Relaxed structures: MgGeAs2

In MgGeAs2, one Ge atom in 8 was replaced by Si, Ga or In. All runs used one cell of 32 atoms, in which the atoms and the lattice relaxed.

MgGeAs2 (I-42d), relaxed in vdW-DF3-opt1 (Quantum ESPRESSO):
{"group": "I-42d", "cell": {"a": 5.977, "c": 11.107}, "sites": [["As", "8d", 0.2271, 0.75, 0.625], ["Ge", "4b", 0, 0, 0.5], ["Mg", "4a", 0, 0, 0]]}

MgGeAs2 (I-42d), relaxed in B3LYP (VASP):
{"group": "I-42d", "cell": {"a": 5.998, "c": 11.406}, "sites": [["As", "8d", 0.2282, 0.75, 0.625], ["Ge", "4b", 0, 0, 0.5], ["Mg", "4a", 0, 0, 0]]}

Si substituting for Ge in MgGeAs2 (I-42d), 1 in 8, relaxed in r2SCAN (VASP):
{"group": "I-4", "cell": {"a": 8.422, "c": 22.083}, "sites": [["As", "8g", 0.0114, 0.2387, 0.9378], ["As", "8g", 0.0121, 0.7381, 0.1876], ["As", "8g", 0.0128, 0.2362, 0.4364], ["As", "8g", 0.0129, 0.7317, 0.6898], ["Ge", "2a", 0, 0, 0], ["Ge", "2b", 0, 0, 0.5], ["Ge", "2c", 0, 0.5, 0.25], ["Ge", "8g", 0.248, 0.251, 0.8744], ["Mg", "4e", 0, 0, 0.2505], ["Mg", "4f", 0, 0.5, 0.0015], ["Mg", "8g", 0.2481, 0.2506, 0.626], ["Si", "2d", 0, 0.5, 0.75]]}

Si substituting for Ge in MgGeAs2 (I-42d), 1 in 8, relaxed in PBEsol (Quantum ESPRESSO):
{"group": "I-4", "cell": {"a": 8.447, "c": 21.959}, "sites": [["As", "8g", 0.0113, 0.2387, 0.9378], ["As", "8g", 0.0121, 0.738, 0.1876], ["As", "8g", 0.0128, 0.2361, 0.4363], ["As", "8g", 0.0134, 0.7317, 0.6899], ["Ge", "2a", 0, 0, 0], ["Ge", "2b", 0, 0, 0.5], ["Ge", "2c", 0, 0.5, 0.25], ["Ge", "8g", 0.2479, 0.2509, 0.8745], ["Mg", "4e", 0, 0, 0.2505], ["Mg", "4f", 0, 0.5, 0.0017], ["Mg", "8g", 0.2477, 0.2506, 0.6261], ["Si", "2d", 0, 0.5, 0.75]]}

Si substituting for Ge in MgGeAs2 (I-42d), 1 in 8, relaxed in vdW-DF3-opt1 (Quantum ESPRESSO):
{"group": "I-4", "cell": {"a": 8.445, "c": 22.114}, "sites": [["As", "8g", 0.01, 0.2397, 0.9378], ["As", "8g", 0.0114, 0.739, 0.1875], ["As", "8g", 0.012, 0.7327, 0.6898], ["As", "8g", 0.0122, 0.2371, 0.4364], ["Ge", "2a", 0, 0, 0], ["Ge", "2b", 0, 0, 0.5], ["Ge", "2c", 0, 0.5, 0.25], ["Ge", "8g", 0.2475, 0.2512, 0.8745], ["Mg", "4e", 0, 0, 0.2505], ["Mg", "4f", 0, 0.5, 0.0016], ["Mg", "8g", 0.2481, 0.2502, 0.626], ["Si", "2d", 0, 0.5, 0.75]]}

Si substituting for Ge in MgGeAs2 (I-42d), 1 in 8, relaxed in B3LYP (VASP):
{"group": "I-4", "cell": {"a": 8.471, "c": 22.704}, "sites": [["As", "8g", 0.0099, 0.2401, 0.9377], ["As", "8g", 0.0108, 0.7394, 0.1876], ["As", "8g", 0.0111, 0.7327, 0.6898], ["As", "8g", 0.0116, 0.2376, 0.4364], ["Ge", "2a", 0, 0, 0], ["Ge", "2b", 0, 0, 0.5], ["Ge", "2c", 0, 0.5, 0.25], ["Ge", "8g", 0.2477, 0.2513, 0.8743], ["Mg", "4e", 0, 0, 0.2503], ["Mg", "4f", 0, 0.5, 0.0014], ["Mg", "8g", 0.2482, 0.2504, 0.6259], ["Si", "2d", 0, 0.5, 0.75]]}

Ga substituting for Ge in MgGeAs2 (I-42d), 1 in 8, relaxed in r2SCAN (VASP):
{"group": "I-4", "cell": {"a": 8.395, "c": 22.393}, "sites": [["As", "8g", 0.0119, 0.7383, 0.1877], ["As", "8g", 0.012, 0.2409, 0.4391], ["As", "8g", 0.012, 0.236, 0.9364], ["As", "8g", 0.0138, 0.7378, 0.6869], ["Ga", "2d", 0, 0.5, 0.75], ["Ge", "2a", 0, 0, 0], ["Ge", "2b", 0, 0, 0.5], ["Ge", "2c", 0, 0.5, 0.25], ["Ge", "8g", 0.2473, 0.2493, 0.375], ["Mg", "4e", 0, 0, 0.2517], ["Mg", "4f", 0, 0.5, 0.5028], ["Mg", "8g", 0.2471, 0.7521, 0.3746]]}

Ga substituting for Ge in MgGeAs2 (I-42d), 1 in 8, relaxed in PBEsol (Quantum ESPRESSO):
{"group": "I-4", "cell": {"a": 8.418, "c": 22.27}, "sites": [["As", "8g", 0.0116, 0.2354, 0.936], ["As", "8g", 0.0117, 0.7383, 0.1877], ["As", "8g", 0.0122, 0.2413, 0.4394], ["As", "8g", 0.0144, 0.7375, 0.6871], ["Ga", "2d", 0, 0.5, 0.75], ["Ge", "2a", 0, 0, 0], ["Ge", "2b", 0, 0, 0.5], ["Ge", "2c", 0, 0.5, 0.25], ["Ge", "8g", 0.2472, 0.2498, 0.375], ["Mg", "4e", 0, 0, 0.2518], ["Mg", "4f", 0, 0.5, 0.5035], ["Mg", "8g", 0.2463, 0.7526, 0.3744]]}

Ga substituting for Ge in MgGeAs2 (I-42d), 1 in 8, relaxed in vdW-DF3-opt1 (Quantum ESPRESSO):
{"group": "I-4", "cell": {"a": 8.414, "c": 22.428}, "sites": [["As", "8g", 0.0109, 0.2421, 0.4392], ["As", "8g", 0.0109, 0.2366, 0.9361], ["As", "8g", 0.011, 0.7393, 0.1877], ["As", "8g", 0.013, 0.7384, 0.6871], ["Ga", "2d", 0, 0.5, 0.75], ["Ge", "2a", 0, 0, 0], ["Ge", "2b", 0, 0, 0.5], ["Ge", "2c", 0, 0.5, 0.25], ["Ge", "8g", 0.2469, 0.2493, 0.375], ["Mg", "4e", 0, 0, 0.2517], ["Mg", "4f", 0, 0.5, 0.5032], ["Mg", "8g", 0.2467, 0.7523, 0.3744]]}

In substituting for Ge in MgGeAs2 (I-42d), 1 in 8, relaxed in r2SCAN (VASP):
{"group": "I-4", "cell": {"a": 8.407, "c": 22.645}, "sites": [["As", "8g", 0.0112, 0.2447, 0.4417], ["As", "8g", 0.0122, 0.7375, 0.1878], ["As", "8g", 0.013, 0.7506, 0.6817], ["As", "8g", 0.0136, 0.2335, 0.9356], ["Ge", "2a", 0, 0, 0], ["Ge", "2b", 0, 0, 0.5], ["Ge", "2c", 0, 0.5, 0.25], ["Ge", "8g", 0.2425, 0.2529, 0.3765], ["In", "2d", 0, 0.5, 0.75], ["Mg", "4e", 0, 0, 0.2508], ["Mg", "4f", 0, 0.5, 0.5064], ["Mg", "8g", 0.2449, 0.7475, 0.3765]]}

In substituting for Ge in MgGeAs2 (I-42d), 1 in 8, relaxed in PBEsol (Quantum ESPRESSO):
{"group": "I-4", "cell": {"a": 8.429, "c": 22.508}, "sites": [["As", "8g", 0.0117, 0.2454, 0.4422], ["As", "8g", 0.0119, 0.7374, 0.1878], ["As", "8g", 0.0132, 0.2326, 0.9352], ["As", "8g", 0.0134, 0.7501, 0.6819], ["Ge", "2a", 0, 0, 0], ["Ge", "2b", 0, 0, 0.5], ["Ge", "2c", 0, 0.5, 0.25], ["Ge", "8g", 0.2423, 0.2534, 0.3765], ["In", "2d", 0, 0.5, 0.75], ["Mg", "4e", 0, 0, 0.2508], ["Mg", "4f", 0, 0.5, 0.5077], ["Mg", "8g", 0.2437, 0.7479, 0.3766]]}

In substituting for Ge in MgGeAs2 (I-42d), 1 in 8, relaxed in vdW-DF3-opt1 (Quantum ESPRESSO):
{"group": "I-4", "cell": {"a": 8.42, "c": 22.704}, "sites": [["As", "8g", 0.0108, 0.2463, 0.442], ["As", "8g", 0.011, 0.7385, 0.1879], ["As", "8g", 0.012, 0.2338, 0.9353], ["As", "8g", 0.0122, 0.7509, 0.6818], ["Ge", "2a", 0, 0, 0], ["Ge", "2b", 0, 0, 0.5], ["Ge", "2c", 0, 0.5, 0.25], ["Ge", "8g", 0.2427, 0.2535, 0.3765], ["In", "2d", 0, 0.5, 0.75], ["Mg", "4e", 0, 0, 0.2509], ["Mg", "4f", 0, 0.5, 0.5072], ["Mg", "8g", 0.2436, 0.7474, 0.3765]]}
